Relaxed structures: Sr4CaO5

In Sr4CaO5, one Ca atom in 4 was replaced by Na, Cu or Y. All runs used one cell of 40 atoms, in which the atoms and the lattice relaxed.

Sr4CaO5 (I4/m), relaxed in r2SCAN+D3(BJ)-ATM:
{"group": "I4/m", "cell": {"a": 8.02, "c": 5.085}, "sites": [["Ca", "2a", 0, 0, 0], ["O", "2b", 0, 0, 0.5], ["O", "8h", 0.0952, 0.7102, 0], ["Sr", "8h", 0.1003, 0.7021, 0.5]]}

Na substituting for Ca in Sr4CaO5 (I4/m), 1 in 4, spin-polarized, relaxed in r2SCAN:
{"group": "I4/m", "cell": {"a": 11.39, "c": 10.213}, "sites": [["Ca", "2b", 0, 0, 0.5], ["Ca", "4d", 0, 0.5, 0.25], ["Na", "2a", 0, 0, 0], ["O", "4c", 0, 0.5, 0], ["O", "4e", 0, 0, 0.2666], ["O", "8h", 0.0992, 0.8057, 0.5], ["O", "8h", 0.103, 0.7968, 0], ["O", "16i", 0.0965, 0.3072, 0.2491], ["Sr", "8h", 0.0972, 0.3004, 0.5], ["Sr", "8h", 0.098, 0.2987, 0], ["Sr", "16i", 0.0989, 0.8023, 0.2484]]}

Na substituting for Ca in Sr4CaO5 (I4/m), 1 in 4, spin-polarized, relaxed in PBEsol:
{"group": "I4/m", "cell": {"a": 11.311, "c": 10.141}, "sites": [["Ca", "2b", 0, 0, 0.5], ["Ca", "4d", 0, 0.5, 0.25], ["Na", "2a", 0, 0, 0], ["O", "4c", 0, 0.5, 0], ["O", "4e", 0, 0, 0.267], ["O", "8h", 0.0993, 0.8054, 0.5], ["O", "8h", 0.1034, 0.796, 0], ["O", "16i", 0.0964, 0.307, 0.249], ["Sr", "8h", 0.0971, 0.3003, 0.5], ["Sr", "8h", 0.098, 0.2988, 0], ["Sr", "16i", 0.099, 0.8023, 0.2484]]}

Na substituting for Ca in Sr4CaO5 (I4/m), 1 in 4, spin-polarized, relaxed in r2SCAN+D3(BJ)-ATM:
{"group": "I4/m", "cell": {"a": 11.358, "c": 10.171}, "sites": [["Ca", "2b", 0, 0, 0.5], ["Ca", "4d", 0, 0.5, 0.25], ["Na", "2a", 0, 0, 0], ["O", "4c", 0, 0.5, 0], ["O", "4e", 0, 0, 0.2662], ["O", "8h", 0.0992, 0.8058, 0.5], ["O", "8h", 0.1029, 0.7971, 0], ["O", "16i", 0.0966, 0.3072, 0.2491], ["Sr", "8h", 0.0971, 0.3004, 0.5], ["Sr", "8h", 0.098, 0.2988, 0], ["Sr", "16i", 0.099, 0.8024, 0.2483]]}

Cu substituting for Ca in Sr4CaO5 (I4/m), 1 in 4, spin-polarized, relaxed in r2SCAN:
40
Lattice="-0.0002 7.9637 5.1441 7.9657 -0.0002 5.1441 -0.0002 7.9637 -5.1441" pbc="T T T"
Sr 2.326 7.19 -2.58
Sr 0.77 10.296 -2.577
Cu 0.007 0.006 0.006
O 0.666 2.032 0.006
O 3.977 3.984 0.006
Sr 1.621 4.826 0.006
Sr 4.811 6.384 0.006
O 2.368 7.19 0.006
O 5.85 8.664 0.006
Sr 3.147 9.588 0.006
O 0.766 10.344 0.006
O 3.977 11.948 0.006
Sr 1.583 12.781 0.006
O 3.226 1.669 2.591
O 6.295 3.238 2.56
Ca 3.977 3.984 2.576
O 1.659 4.732 2.56
Sr 7.184 5.638 2.564
O 4.727 6.3 2.592
Sr 2.326 7.19 2.592
Sr 5.627 8.744 2.563
O 3.226 9.633 2.565
Sr 0.77 10.296 2.589
O 6.295 11.201 2.596
Ca 3.977 11.948 2.58
O 1.659 12.696 2.596
O 4.727 14.264 2.564
O 7.96 7.967 2.865
Sr 6.373 3.151 5.15
O 7.189 5.589 5.15
Sr 4.811 6.343 5.15
O 2.09 7.272 5.15
Ca 7.96 7.966 5.15
O 5.583 8.743 5.15
Sr 3.142 9.549 5.15
Sr 6.333 11.108 5.15
O 7.286 13.892 5.15
O 7.96 7.967 7.436
Sr 7.184 5.638 7.736
Sr 5.627 8.744 7.737

Cu substituting for Ca in Sr4CaO5 (I4/m), 1 in 4, spin-polarized, relaxed in r2SCAN+D3(BJ)-ATM:
40
Lattice="-0.0005 7.9406 5.1255 7.9422 -0.0005 5.1255 -0.0005 7.9406 -5.1255" pbc="T T T"
Sr 2.32 7.169 -2.572
Sr 0.767 10.266 -2.569
Cu 0.006 0.004 0.006
O 0.664 2.025 0.006
O 3.965 3.972 0.006
Sr 1.615 4.81 0.006
Sr 4.796 6.365 0.006
O 2.36 7.169 0.006
O 5.83 8.64 0.006
Sr 3.139 9.559 0.006
O 0.763 10.312 0.006
O 3.965 11.914 0.006
Sr 1.578 12.741 0.006
O 3.218 1.664 2.58
O 6.276 3.229 2.552
Ca 3.965 3.973 2.567
O 1.654 4.717 2.552
Sr 7.162 5.621 2.555
O 4.712 6.281 2.582
Sr 2.32 7.169 2.584
Sr 5.61 8.718 2.552
O 3.217 9.605 2.557
Sr 0.767 10.266 2.581
O 6.276 11.17 2.585
Ca 3.965 11.913 2.57
O 1.654 12.658 2.586
O 4.711 14.222 2.556
O 7.936 7.943 2.85
Sr 6.354 3.144 5.131
O 7.167 5.575 5.131
Sr 4.793 6.327 5.131
O 2.088 7.248 5.131
Ca 7.936 7.943 5.131
O 5.568 8.717 5.131
Sr 3.136 9.522 5.131
Sr 6.316 11.078 5.131
O 7.265 13.853 5.131
O 7.936 7.943 7.413
Sr 7.162 5.621 7.708
Sr 5.61 8.718 7.711

Y substituting for Ca in Sr4CaO5 (I4/m), 1 in 4, relaxed in r2SCAN:
{"group": "I4/m", "cell": {"a": 11.354, "c": 10.212}, "sites": [["Ca", "2b", 0, 0, 0.5], ["Ca", "4d", 0, 0.5, 0.25], ["O", "4c", 0, 0.5, 0], ["O", "4e", 0, 0, 0.2342], ["O", "8h", 0.0928, 0.8156, 0], ["O", "8h", 0.0959, 0.8087, 0.5], ["O", "16i", 0.0978, 0.3072, 0.2503], ["Sr", "8h", 0.099, 0.3007, 0.5], ["Sr", "8h", 0.0997, 0.3026, 0], ["Sr", "16i", 0.099, 0.7999, 0.2506], ["Y", "2a", 0, 0, 0]]}

Y substituting for Ca in Sr4CaO5 (I4/m), 1 in 4, relaxed in PBEsol:
{"group": "I4/m", "cell": {"a": 11.272, "c": 10.138}, "sites": [["Ca", "2b", 0, 0, 0.5], ["Ca", "4d", 0, 0.5, 0.25], ["O", "4c", 0, 0.5, 0], ["O", "4e", 0, 0, 0.2341], ["O", "8h", 0.0927, 0.8154, 0], ["O", "8h", 0.0958, 0.8086, 0.5], ["O", "16i", 0.0978, 0.307, 0.2503], ["Sr", "8h", 0.0989, 0.3006, 0.5], ["Sr", "8h", 0.0996, 0.3025, 0], ["Sr", "16i", 0.099, 0.7998, 0.2505], ["Y", "2a", 0, 0, 0]]}

Y substituting for Ca in Sr4CaO5 (I4/m), 1 in 4, relaxed in r2SCAN+D3(BJ)-ATM:
{"group": "I4/m", "cell": {"a": 11.321, "c": 10.175}, "sites": [["Ca", "2b", 0, 0, 0.5], ["Ca", "4d", 0, 0.5, 0.25], ["O", "4c", 0, 0.5, 0], ["O", "4e", 0, 0, 0.2344], ["O", "8h", 0.0928, 0.8154, 0], ["O", "8h", 0.0959, 0.8087, 0.5], ["O", "16i", 0.0977, 0.3072, 0.2503], ["Sr", "8h", 0.0992, 0.3008, 0.5], ["Sr", "8h", 0.0997, 0.3026, 0], ["Sr", "16i", 0.0991, 0.7999, 0.2507], ["Y", "2a", 0, 0, 0]]}
